Relaxed structures: LuScO2

The amount of S in LuScO2 was varied, by putting it in place of one O atom in cells of 64, 32 and 16 atoms. In each cell the atoms and the lattice relaxed.

LuScO2 (R-3m), relaxed in optB88-vdW (VASP):
{"group": "R-3m", "cell": {"a": 3.466, "c": 18.446}, "sites": [["Lu", "3a", 0, 0, 0], ["O", "6c", 0, 0, 0.3897], ["Sc", "3b", 0, 0, 0.5]]}

LuScO2 (R-3m), relaxed in r2SCAN+D3(BJ)-ATM (our DFT code):
{"group": "R-3m", "cell": {"a": 3.456, "c": 18.263}, "sites": [["Lu", "3a", 0, 0, 0], ["O", "6c", 0, 0, 0.3894], ["Sc", "3b", 0, 0, 0.5]]}

LuScO2 (R-3m), relaxed in HSE06 (our DFT code):
{"group": "R-3m", "cell": {"a": 3.488, "c": 18.212}, "sites": [["Lu", "3a", 0, 0, 0], ["O", "6c", 0, 0, 0.3895], ["Sc", "3b", 0, 0, 0.5]]}

LuScO2 (R-3m), relaxed in LC-ωPBE+SOC (our DFT code):
{"group": "R-3m", "cell": {"a": 3.476, "c": 18.249}, "sites": [["Lu", "3a", 0, 0, 0], ["O", "6c", 0, 0, 0.3896], ["Sc", "3b", 0, 0, 0.5]]}

S substituting for O in LuScO2 (R-3m), 3.12% S, relaxed in r2SCAN (our DFT code):
{"group": "R3m", "cell": {"a": 13.909, "c": 18.459}, "sites": [["Lu", "3a", 0, 0, 0.7475], ["Lu", "9b", 0.0014, 0.5007, 0.7502], ["Lu", "9b", 0.0847, 0.1694, 0.4216], ["Lu", "9b", 0.1768, 0.0884, 0.0712], ["Lu", "18c", 0.0845, 0.4168, 0.4171], ["O", "3a", 0, 0, 0.3772], ["O", "9b", 0.0097, 0.5049, 0.3583], ["O", "9b", 0.0824, 0.1649, 0.8054], ["O", "9b", 0.0847, 0.1694, 0.0242], ["O", "9b", 0.1672, 0.0836, 0.6934], ["O", "9b", 0.1682, 0.3364, 0.4731], ["O", "9b", 0.1723, 0.0861, 0.4741], ["O", "18c", 0.0009, 0.2509, 0.3609], ["O", "18c", 0.0861, 0.4161, 0.8047], ["S", "3a", 0, 0, 0.149], ["Sc", "3a", 0, 0, 0.2734], ["Sc", "9b", 0.0037, 0.5019, 0.2488], ["Sc", "9b", 0.0839, 0.1678, 0.9151], ["Sc", "9b", 0.1684, 0.0842, 0.5832], ["Sc", "18c", 0.0863, 0.4192, 0.9168]]}

S substituting for O in LuScO2 (R-3m), 3.12% S, relaxed in PBEsol (our DFT code):
{"group": "R3m", "cell": {"a": 13.844, "c": 18.297}, "sites": [["Lu", "3a", 0, 0, 0.7475], ["Lu", "9b", 0.0014, 0.5007, 0.7502], ["Lu", "9b", 0.0847, 0.1695, 0.422], ["Lu", "9b", 0.1766, 0.0883, 0.0711], ["Lu", "18c", 0.0844, 0.4168, 0.4171], ["O", "3a", 0, 0, 0.3777], ["O", "9b", 0.0098, 0.5049, 0.3582], ["O", "9b", 0.0825, 0.1649, 0.8053], ["O", "9b", 0.0845, 0.1691, 0.0242], ["O", "9b", 0.1673, 0.0836, 0.6934], ["O", "9b", 0.1683, 0.3365, 0.4732], ["O", "9b", 0.1723, 0.0861, 0.4743], ["O", "18c", 0.0009, 0.2506, 0.3606], ["O", "18c", 0.0862, 0.4163, 0.8048], ["S", "3a", 0, 0, 0.1493], ["Sc", "3a", 0, 0, 0.2738], ["Sc", "9b", 0.0034, 0.5017, 0.2488], ["Sc", "9b", 0.0837, 0.1674, 0.9149], ["Sc", "9b", 0.1686, 0.0843, 0.5833], ["Sc", "18c", 0.0864, 0.4192, 0.9166]]}

S substituting for O in LuScO2 (R-3m), 3.12% S, relaxed in r2SCAN+D3(BJ)-ATM (our DFT code):
{"group": "R3m", "cell": {"a": 13.866, "c": 18.437}, "sites": [["Lu", "3a", 0, 0, 0.7476], ["Lu", "9b", 0.0014, 0.5007, 0.7503], ["Lu", "9b", 0.0847, 0.1694, 0.4218], ["Lu", "9b", 0.1767, 0.0883, 0.0711], ["Lu", "18c", 0.0844, 0.4168, 0.4171], ["O", "3a", 0, 0, 0.3772], ["O", "9b", 0.0098, 0.5049, 0.3582], ["O", "9b", 0.0824, 0.1649, 0.8054], ["O", "9b", 0.0847, 0.1694, 0.0242], ["O", "9b", 0.1672, 0.0836, 0.6933], ["O", "9b", 0.1682, 0.3365, 0.4732], ["O", "9b", 0.1722, 0.0861, 0.4742], ["O", "18c", 0.0009, 0.2508, 0.3608], ["O", "18c", 0.0862, 0.4161, 0.8048], ["S", "3a", 0, 0, 0.1492], ["Sc", "3a", 0, 0, 0.2734], ["Sc", "9b", 0.0036, 0.5018, 0.2488], ["Sc", "9b", 0.0839, 0.1677, 0.915], ["Sc", "9b", 0.1686, 0.0843, 0.5832], ["Sc", "18c", 0.0861, 0.4191, 0.9167]]}

S substituting for O in LuScO2 (R-3m), 3.12% S, relaxed in HSE06 (our DFT code):
{"group": "R3m", "cell": {"a": 14.001, "c": 18.356}, "sites": [["Lu", "3a", 0, 0, 0.7484], ["Lu", "9b", 0.0014, 0.5007, 0.7501], ["Lu", "9b", 0.0847, 0.1694, 0.4216], ["Lu", "9b", 0.177, 0.0885, 0.072], ["Lu", "18c", 0.0846, 0.417, 0.4166], ["O", "3a", 0, 0, 0.3774], ["O", "9b", 0.0088, 0.5044, 0.3581], ["O", "9b", 0.0828, 0.1655, 0.8055], ["O", "9b", 0.0846, 0.1692, 0.0242], ["O", "9b", 0.1665, 0.0833, 0.6933], ["O", "9b", 0.1683, 0.3365, 0.4729], ["O", "9b", 0.1722, 0.0861, 0.4741], ["O", "18c", 0.0007, 0.251, 0.3607], ["O", "18c", 0.0857, 0.4158, 0.805], ["S", "3a", 0, 0, 0.1489], ["Sc", "3a", 0, 0, 0.2736], ["Sc", "9b", 0.0032, 0.5016, 0.2486], ["Sc", "9b", 0.0836, 0.1671, 0.9152], ["Sc", "9b", 0.168, 0.084, 0.5831], ["Sc", "18c", 0.0857, 0.4188, 0.9169]]}

S substituting for O in LuScO2 (R-3m), 6.25% S, relaxed in r2SCAN (our DFT code):
{"group": "R3m", "cell": {"a": 6.978, "c": 37.256}, "sites": [["Lu", "3a", 0, 0, 0.5022], ["Lu", "3a", 0, 0, 0.9974], ["Lu", "9b", 0.0131, 0.5066, 0.4948], ["Lu", "9b", 0.1687, 0.3374, 0.3353], ["O", "3a", 0, 0, 0.3133], ["O", "3a", 0, 0, 0.6946], ["O", "3a", 0, 0, 0.8021], ["O", "9b", 0.0063, 0.5031, 0.3051], ["O", "9b", 0.012, 0.506, 0.6948], ["O", "9b", 0.1708, 0.3417, 0.1373], ["O", "9b", 0.1719, 0.3437, 0.5269], ["S", "3a", 0, 0, 0.2003], ["Sc", "3a", 0, 0, 0.2619], ["Sc", "3a", 0, 0, 0.748], ["Sc", "9b", 0.0003, 0.5002, 0.7492], ["Sc", "9b", 0.0023, 0.5011, 0.2501]]}

S substituting for O in LuScO2 (R-3m), 6.25% S, relaxed in PBEsol (our DFT code):
{"group": "R3m", "cell": {"a": 6.946, "c": 36.92}, "sites": [["Lu", "3a", 0, 0, 0.5022], ["Lu", "3a", 0, 0, 0.9973], ["Lu", "9b", 0.0127, 0.5064, 0.4948], ["Lu", "9b", 0.1687, 0.3375, 0.3354], ["O", "3a", 0, 0, 0.3135], ["O", "3a", 0, 0, 0.6946], ["O", "3a", 0, 0, 0.802], ["O", "9b", 0.0066, 0.5033, 0.3049], ["O", "9b", 0.0125, 0.5062, 0.6948], ["O", "9b", 0.1706, 0.3413, 0.1373], ["O", "9b", 0.1718, 0.3437, 0.5269], ["S", "3a", 0, 0, 0.2005], ["Sc", "3a", 0, 0, 0.2621], ["Sc", "3a", 0, 0, 0.748], ["Sc", "9b", 0.0003, 0.5001, 0.7492], ["Sc", "9b", 0.0024, 0.5012, 0.2499]]}

S substituting for O in LuScO2 (R-3m), 6.25% S, relaxed in r2SCAN+D3(BJ)-ATM (our DFT code):
{"group": "R3m", "cell": {"a": 6.956, "c": 37.21}, "sites": [["Lu", "3a", 0, 0, 0.5023], ["Lu", "3a", 0, 0, 0.9973], ["Lu", "9b", 0.0129, 0.5065, 0.4948], ["Lu", "9b", 0.1687, 0.3374, 0.3353], ["O", "3a", 0, 0, 0.3133], ["O", "3a", 0, 0, 0.6947], ["O", "3a", 0, 0, 0.802], ["O", "9b", 0.0066, 0.5033, 0.305], ["O", "9b", 0.0123, 0.5062, 0.6948], ["O", "9b", 0.171, 0.342, 0.1373], ["O", "9b", 0.172, 0.344, 0.5269], ["S", "3a", 0, 0, 0.2004], ["Sc", "3a", 0, 0, 0.2619], ["Sc", "3a", 0, 0, 0.748], ["Sc", "9b", 0.0002, 0.5001, 0.7492], ["Sc", "9b", 0.0023, 0.5011, 0.25]]}

S substituting for O in LuScO2 (R-3m), 6.25% S, relaxed in HSE06 (our DFT code):
{"group": "R3m", "cell": {"a": 7.019, "c": 37.131}, "sites": [["Lu", "3a", 0, 0, 0.5019], ["Lu", "3a", 0, 0, 0.9977], ["Lu", "9b", 0.0135, 0.5067, 0.495], ["Lu", "9b", 0.1687, 0.3375, 0.3349], ["O", "3a", 0, 0, 0.3131], ["O", "3a", 0, 0, 0.6947], ["O", "3a", 0, 0, 0.802], ["O", "9b", 0.0056, 0.5028, 0.3051], ["O", "9b", 0.011, 0.5055, 0.695], ["O", "9b", 0.1706, 0.3412, 0.1371], ["O", "9b", 0.1715, 0.3429, 0.527], ["S", "3a", 0, 0, 0.1999], ["Sc", "3a", 0, 0, 0.2618], ["Sc", "3a", 0, 0, 0.748], ["Sc", "9b", 0.0002, 0.5001, 0.2502], ["Sc", "9b", 0.1668, 0.3337, 0.0825]]}

S substituting for O in LuScO2 (R-3m), 12.5% S, relaxed in r2SCAN (our DFT code):
{"group": "R3m", "cell": {"a": 7.027, "c": 19.042}, "sites": [["Lu", "3a", 0, 0, 0.5003], ["Lu", "9b", 0.1708, 0.3415, 0.8263], ["O", "3a", 0, 0, 0.119], ["O", "9b", 0.0027, 0.5013, 0.1077], ["O", "9b", 0.167, 0.334, 0.2213], ["S", "3a", 0, 0, 0.8997], ["Sc", "3a", 0, 0, 0.0185], ["Sc", "9b", 0.1672, 0.3345, 0.3322]]}

S substituting for O in LuScO2 (R-3m), 12.5% S, relaxed in PBEsol (our DFT code):
{"group": "R3m", "cell": {"a": 6.992, "c": 18.871}, "sites": [["Lu", "3a", 0, 0, 0.9999], ["Lu", "9b", 0.0076, 0.5038, 0.0068], ["O", "3a", 0, 0, 0.3805], ["O", "9b", 0.0012, 0.5006, 0.612], ["O", "9b", 0.1676, 0.3352, 0.726], ["S", "3a", 0, 0, 0.6], ["Sc", "3a", 0, 0, 0.4811], ["Sc", "9b", 0.001, 0.5005, 0.5014]]}

S substituting for O in LuScO2 (R-3m), 12.5% S, relaxed in r2SCAN+D3(BJ)-ATM (our DFT code):
{"group": "R3m", "cell": {"a": 7.003, "c": 19.022}, "sites": [["Lu", "3a", 0, 0, 0.9996], ["Lu", "9b", 0.008, 0.504, 0.0071], ["O", "3a", 0, 0, 0.381], ["O", "9b", 0.0005, 0.5003, 0.612], ["O", "9b", 0.168, 0.336, 0.7257], ["S", "3a", 0, 0, 0.6001], ["Sc", "3a", 0, 0, 0.4815], ["Sc", "9b", 0.0011, 0.5005, 0.5012]]}

S substituting for O in LuScO2 (R-3m), 12.5% S, relaxed in HSE06 (our DFT code):
{"group": "R3m", "cell": {"a": 7.077, "c": 18.945}, "sites": [["Lu", "3a", 0, 0, 0.0004], ["Lu", "9b", 0.171, 0.3419, 0.3261], ["O", "3a", 0, 0, 0.6189], ["O", "9b", 0.0033, 0.5017, 0.6075], ["O", "9b", 0.1669, 0.3339, 0.7217], ["S", "3a", 0, 0, 0.3991], ["Sc", "3a", 0, 0, 0.5184], ["Sc", "9b", 0.1674, 0.3347, 0.8324]]}

S substituting for O in LuScO2 (R-3m), 12.5% S, relaxed in LC-ωPBE+SOC (our DFT code):
{"group": "R3m", "cell": {"a": 7.051, "c": 18.951}, "sites": [["Lu", "3a", 0, 0, 0.5007], ["Lu", "9b", 0.0075, 0.5037, 0.5085], ["O", "3a", 0, 0, 0.881], ["O", "9b", 0.0023, 0.5011, 0.1111], ["O", "9b", 0.169, 0.3379, 0.2251], ["S", "3a", 0, 0, 0.1011], ["Sc", "3a", 0, 0, 0.9818], ["Sc", "9b", 0.1673, 0.3347, 0.3338]]}
